Computed properties of Co5Pt3Ge4 (Pm)

Co5Pt3Ge4 was modelled from Co2Ge (Pnma) by replacing 37.5% of the Co by Pt in an ordered pattern.

How was it computed?
VASP relaxed the cell in r2SCAN, with PBE PAW potentials (Co, Ge_d, Pt), a 500 eV cutoff, Gaussian smearing of 0.1 eV. A copy was also relaxed with PBEsol (VASP).

Computing times, on virtual CPUs of a shared Intel Xeon server
Method | k-points | One run
r2SCAN (VASP) | 7×9×5 | not given
r2SCAN (GPAW) | 7×9×5 | 24 min on 8 CPUs
PBEsol (VASP) | 7×9×5 | not given
PBEsol+DMFT (w2dynamics) | 10×8×4 | not given
One run is the wall time to compute the 12-atom cell from scratch, at fixed geometry with those k-points, plus any analysis of its bands, orbitals and charges, which differs between methods. DMFT's k-points and times are for primitive cells, which can have fewer atoms, and one run covers its bands and all the iterations of its loop.

r2SCAN tends to overstate a metal's moments. Bulk Co5Pt3Ge4 was computed with parallel spins. At its relaxed geometry under PBEsol, one antiparallel start ends about 30 meV per magnetic atom higher, and no other order was tried. That test may not hold for r2SCAN, which finds much larger moments.

Where are the atoms?
data_Co5Pt3Ge4
_symmetry_space_group_name_H-M 'Pm'
_symmetry_Int_Tables_number 6
_cell_length_a 5.133
_cell_length_b 3.9
_cell_length_c 7.911
_cell_angle_alpha 90
_cell_angle_beta 90.36
_cell_angle_gamma 90
loop_
_atom_site_label
_atom_site_fract_x
_atom_site_fract_y
_atom_site_fract_z
Co1 0.5431 0.5 0.2773
Co2 0.4717 0 0.7263
Co3 0.9586 0 0.7589
Co4 0.0346 0.5 0.2347
Pt1 0.7017 0.5 0.9436
Pt2 0.3011 0 0.0561
Co5 0.8125 0 0.4482
Pt3 0.1877 0.5 0.5545
Ge1 0.6961 0.5 0.6028
Ge2 0.307 0 0.3794
Ge3 0.7926 0 0.1446
Ge4 0.1933 0.5 0.8736

What is known of its stability?
At 0 K, the machine-learned potential PET-OMat-S finds no imaginary vibration in a supercell of 48 atoms.

What does the calculation predict?
Formation energy (eV/atom): r2SCAN gives −0.157, PBEsol gives −0.227
Spin moment per atom (μB): r2SCAN gives 0.55, PBEsol gives 0.29
Volume per atom (Å³): r2SCAN gives 13.20, PBEsol gives 12.72

It has no band gap in r2SCAN, and the states at the Fermi level are mainly Co d. Dynamical mean-field theory (PBEsol+DMFT in w2dynamics; U = 7.3 eV and J = 0.88 eV on Co d) describes the paramagnet at 600 K. Such results depend on U and J. The paramagnet is a Fermi liquid. It has a mass enhancement of 2.1 and unscreened d moments of up to 0.8 μB.